Relaxed structures: Pt9ZnSn2

In Pt9ZnSn2, one Sn atom in 8 was replaced by Sb, Pb or Bi. All runs used one cell of 48 atoms, in which the atoms and the lattice relaxed.

Pt9ZnSn2 (P4/mmm), relaxed in r2SCAN:
{"group": "P4/mmm", "cell": {"a": 3.981, "c": 11.943}, "sites": [["Pt", "1a", 0, 0, 0], ["Pt", "2e", 0, 0.5, 0.5], ["Pt", "2g", 0, 0, 0.331], ["Pt", "4i", 0, 0.5, 0.1584], ["Sn", "2h", 0.5, 0.5, 0.3259], ["Zn", "1c", 0.5, 0.5, 0]]}

Pt9ZnSn2 (P4/mmm), relaxed in PBEsol:
{"group": "P4/mmm", "cell": {"a": 3.962, "c": 11.884}, "sites": [["Pt", "1a", 0, 0, 0], ["Pt", "2e", 0, 0.5, 0.5], ["Pt", "2g", 0, 0, 0.331], ["Pt", "4i", 0, 0.5, 0.1583], ["Sn", "2h", 0.5, 0.5, 0.326], ["Zn", "1c", 0.5, 0.5, 0]]}

Sb substituting for Sn in Pt9ZnSn2 (P4/mmm), 1 in 8, relaxed in r2SCAN:
{"group": "I4mm", "cell": {"a": 7.966, "c": 23.902}, "sites": [["Pt", "8c", 0.2497, 0.2497, 0.4158], ["Pt", "8c", 0.2497, 0.2497, 0.0845], ["Pt", "8c", 0.2499, 0.2499, 0.7499], ["Pt", "8d", 0, 0.2494, 0.6708], ["Pt", "8d", 0, 0.2497, 0.1707], ["Pt", "8d", 0, 0.25, 0.9999], ["Pt", "8d", 0, 0.25, 0.8293], ["Pt", "8d", 0, 0.2509, 0.5006], ["Pt", "8d", 0, 0.2512, 0.3289], ["Sb", "2a", 0, 0, 0.411], ["Sn", "2a", 0, 0, 0.087], ["Sn", "2a", 0, 0, 0.5871], ["Sn", "2a", 0, 0, 0.9127], ["Sn", "4b", 0, 0.5, 0.0877], ["Sn", "4b", 0, 0.5, 0.4131], ["Zn", "2a", 0, 0, 0.2498], ["Zn", "2a", 0, 0, 0.7502], ["Zn", "4b", 0, 0.5, 0.2494]]}

Sb substituting for Sn in Pt9ZnSn2 (P4/mmm), 1 in 8, relaxed in PBEsol:
{"group": "I4mm", "cell": {"a": 7.929, "c": 23.772}, "sites": [["Pt", "8c", 0.2495, 0.2495, 0.4157], ["Pt", "8c", 0.2496, 0.2496, 0.0845], ["Pt", "8c", 0.2497, 0.2497, 0.7499], ["Pt", "8d", 0, 0.2495, 0.6708], ["Pt", "8d", 0, 0.2497, 0.1708], ["Pt", "8d", 0, 0.25, 0.9999], ["Pt", "8d", 0, 0.25, 0.8293], ["Pt", "8d", 0, 0.2507, 0.5006], ["Pt", "8d", 0, 0.251, 0.3288], ["Sb", "2a", 0, 0, 0.4114], ["Sn", "2a", 0, 0, 0.087], ["Sn", "2a", 0, 0, 0.5871], ["Sn", "2a", 0, 0, 0.9128], ["Sn", "4b", 0, 0.5, 0.0877], ["Sn", "4b", 0, 0.5, 0.4131], ["Zn", "2a", 0, 0, 0.2499], ["Zn", "2a", 0, 0, 0.7502], ["Zn", "4b", 0, 0.5, 0.2494]]}

Pb substituting for Sn in Pt9ZnSn2 (P4/mmm), 1 in 8, relaxed in r2SCAN:
{"group": "I4mm", "cell": {"a": 7.972, "c": 23.941}, "sites": [["Pb", "2a", 0, 0, 0.4134], ["Pt", "8c", 0.2463, 0.2463, 0.9157], ["Pt", "8c", 0.2495, 0.2495, 0.7496], ["Pt", "8c", 0.2496, 0.2496, 0.0849], ["Pt", "8d", 0, 0.2492, 0.0006], ["Pt", "8d", 0, 0.2493, 0.8287], ["Pt", "8d", 0, 0.2495, 0.6706], ["Pt", "8d", 0, 0.2498, 0.1709], ["Pt", "8d", 0, 0.2534, 0.328], ["Pt", "8d", 0, 0.2538, 0.5012], ["Sn", "2a", 0, 0, 0.0872], ["Sn", "2a", 0, 0, 0.5863], ["Sn", "2a", 0, 0, 0.9129], ["Sn", "4b", 0, 0.5, 0.0877], ["Sn", "4b", 0, 0.5, 0.4128], ["Zn", "2a", 0, 0, 0.2504], ["Zn", "2a", 0, 0, 0.7497], ["Zn", "4b", 0, 0.5, 0.2493]]}

Pb substituting for Sn in Pt9ZnSn2 (P4/mmm), 1 in 8, relaxed in PBEsol:
{"group": "I4mm", "cell": {"a": 7.935, "c": 23.804}, "sites": [["Pb", "2a", 0, 0, 0.4133], ["Pt", "8c", 0.2467, 0.2467, 0.9156], ["Pt", "8c", 0.2495, 0.2495, 0.7497], ["Pt", "8c", 0.2496, 0.2496, 0.0849], ["Pt", "8d", 0, 0.2493, 0.0005], ["Pt", "8d", 0, 0.2494, 0.8287], ["Pt", "8d", 0, 0.2495, 0.6707], ["Pt", "8d", 0, 0.2498, 0.1709], ["Pt", "8d", 0, 0.253, 0.3281], ["Pt", "8d", 0, 0.2534, 0.5011], ["Sn", "2a", 0, 0, 0.0872], ["Sn", "2a", 0, 0, 0.5864], ["Sn", "2a", 0, 0, 0.9129], ["Sn", "4b", 0, 0.5, 0.0876], ["Sn", "4b", 0, 0.5, 0.4128], ["Zn", "2a", 0, 0, 0.2504], ["Zn", "2a", 0, 0, 0.7497], ["Zn", "4b", 0, 0.5, 0.2494]]}

Bi substituting for Sn in Pt9ZnSn2 (P4/mmm), 1 in 8, relaxed in r2SCAN:
{"group": "I4mm", "cell": {"a": 7.981, "c": 23.938}, "sites": [["Bi", "2a", 0, 0, 0.4123], ["Pt", "8c", 0.2459, 0.2459, 0.9159], ["Pt", "8c", 0.2494, 0.2494, 0.7495], ["Pt", "8c", 0.2495, 0.2495, 0.0848], ["Pt", "8d", 0, 0.2489, 0.6706], ["Pt", "8d", 0, 0.2492, 0.0006], ["Pt", "8d", 0, 0.2493, 0.1708], ["Pt", "8d", 0, 0.2494, 0.8287], ["Pt", "8d", 0, 0.2546, 0.3277], ["Pt", "8d", 0, 0.2547, 0.5016], ["Sn", "2a", 0, 0, 0.0872], ["Sn", "2a", 0, 0, 0.5863], ["Sn", "2a", 0, 0, 0.9127], ["Sn", "4b", 0, 0.5, 0.0886], ["Sn", "4b", 0, 0.5, 0.4128], ["Zn", "2a", 0, 0, 0.2504], ["Zn", "2a", 0, 0, 0.7499], ["Zn", "4b", 0, 0.5, 0.2486]]}

Bi substituting for Sn in Pt9ZnSn2 (P4/mmm), 1 in 8, relaxed in PBEsol:
{"group": "I4mm", "cell": {"a": 7.942, "c": 23.808}, "sites": [["Bi", "2a", 0, 0, 0.4125], ["Pt", "8c", 0.2462, 0.2462, 0.9158], ["Pt", "8c", 0.2494, 0.2494, 0.7496], ["Pt", "8c", 0.2494, 0.2494, 0.0849], ["Pt", "8d", 0, 0.249, 0.6706], ["Pt", "8d", 0, 0.2493, 0.0005], ["Pt", "8d", 0, 0.2494, 0.1709], ["Pt", "8d", 0, 0.2494, 0.8287], ["Pt", "8d", 0, 0.2543, 0.5015], ["Pt", "8d", 0, 0.2543, 0.3277], ["Sn", "2a", 0, 0, 0.0872], ["Sn", "2a", 0, 0, 0.5864], ["Sn", "2a", 0, 0, 0.9127], ["Sn", "4b", 0, 0.5, 0.0885], ["Sn", "4b", 0, 0.5, 0.4129], ["Zn", "2a", 0, 0, 0.2504], ["Zn", "2a", 0, 0, 0.7499], ["Zn", "4b", 0, 0.5, 0.2486]]}
